Crystal record: Cr4N (P-43m)

This crystal was built from Mn4N (P-43m; itself made from Fe4N by substitution) by replacing Mn by Cr.

Method
The geometry is from PBEsol (VASP, 520 eV cutoff) under symmetry constraints. Single-point runs followed with LAK (VASP). Values from the machine-learned potential PET-OMat-S follow a separate relaxation.

Computing times, on virtual CPUs of a shared server
Method | k-points | One run
PBEsol (VASP) | 11×11×11 | 45 s on 1 CPU
LAK (VASP) | 11×11×11 | 2.1 min on 1 CPU
PET-OMat-S | n/a | under 1 s on 1 CPU
One run is the wall time to compute the 5-atom cell from scratch, at fixed geometry with those k-points, plus any analysis of its bands, orbitals and charges, which differs between methods.

A machine-learned potential finds that this structure, once disturbed, distorts and gains at least 375 meV per atom. The density of states is a broadened average over interpolated bands, and can be 20% or more from the value at the Fermi level itself. The properties listed below are for a state with no moment on Cr.

Properties
Formation energy (eV/atom): PBEsol gives 0.309, PET-OMat-S gives 0.288
Volume per atom (Å³): PBEsol gives 11.04, PET-OMat-S gives 11.43
Density of states at E_F (states/eV per atom): PBEsol gives 1.55, LAK gives 1.39

It has no band gap in PBEsol, and the states at the Fermi level are mainly Cr d.

Stability
At 0 K, PET-OMat-S finds it unstable, with imaginary vibration at the zone centre (down to 49i cm⁻¹). In PBEsol it is unstable against its elements.

Structure
data_Cr4N
_symmetry_space_group_name_H-M 'P-43m'
_symmetry_Int_Tables_number 215
_cell_length_a 3.808
_cell_length_b 3.808
_cell_length_c 3.808
_cell_angle_alpha 90
_cell_angle_beta 90
_cell_angle_gamma 90
loop_
_atom_site_label
_atom_site_fract_x
_atom_site_fract_y
_atom_site_fract_z
N1 0 0 0
Cr1 0.2694 0.2694 0.2694